Sm2V2Ni3Ge3 (Ibam)

The starting structure is that of Pr2Ni3Ge5 (Ibam), with Pr replaced by Sm, and the Ge on one of its sites replaced by V.

VASP relaxed the atoms and the lattice in PBE, with PBE PAW potentials (V_pv, Ni_pv, Ge_d, Sm_3), a 520 eV cutoff, Gaussian smearing of 0.1 eV and 5×5×5 k-points along the computed cell's own vectors. The spins are collinear and spin–orbit coupling is left out, so no moment has an orbital part. An atom's moment is the part within a sphere round it, so the atoms' moments needn't add up to the cell's.

Computing times, on virtual CPUs of a shared Intel Xeon server
Method | k-points | Work | Runs | Total CPU time
PBE (VASP) | 5×5×5 | 1 cell of 20 atoms, relaxed | 5 | 11 h
A total includes any relaxation, mostly from another method's geometry, and further runs for band edges, spin states, other properties or references, whose cells and meshes can differ.

A machine-learned potential finds that the relaxed structure, once disturbed, distorts and gains about 16 meV per atom or more. The 4f electrons of Sm are frozen in the core, as in Sm³⁺, so no computed moment includes theirs. By Hund's rules the free ion has 0.71 μB, from spin and orbit together, and a crystal's field can lower that. The PBE formation energy is against the pure elements, each relaxed by the same method, and has no fitted corrections. In a test on known compounds, such values lay typically 0.05 eV per atom from measured enthalpies, and over 0.18 in one case of ten. It doesn't show whether the crystal is stable against other compounds.

The crystal is orthorhombic, Ibam (No. 72), with a = 9.380 Å, b = 12.181 Å, c = 6.027 Å. These and the sites are of the conventional cell, and the computed one has 20 atoms.

Element | Site | Position | Spin moment in PBE, without the 4f electrons of Sm (μB)
V | 8j | 0.1219, 0.1102, 0 | 0.00
Ni | 4a | 0, 0, 1/4 | 0.00
Ni | 8j | 0.3709, 0.1180, 0 | 0.00
Ge | 4b | 0, 1/2, 1/4 | 0.00
Ge | 8g | 0, 0.2525, 1/4 | 0.00
Sm | 8j | 0.2467, 0.3674, 0 | 0.00

Property | Method and value
Net spin moment of the 20-atom cell, without the 4f electrons of Sm | PBE gives 0.00 μB
Formation energy | PBE gives −0.302 eV/atom
Volume | PBE gives 17.21 Å³ per atom

In PBE the state given has no atom with a moment of 0.1 μB or more, and no gap or one of under 0.1 eV. Its spins started with sizes of 2.5 μB on V and 1.5 μB on Ni. The crystal was first relaxed from a start with parallel spins, and two other patterns of signs were then tried at that geometry. Both ended with much the same moments as the first. An order that wasn't tried may lie lower. The relaxation kept the symmetry of the atoms and their starting spins. Any distortions of under 0.02 Å were then averaged out.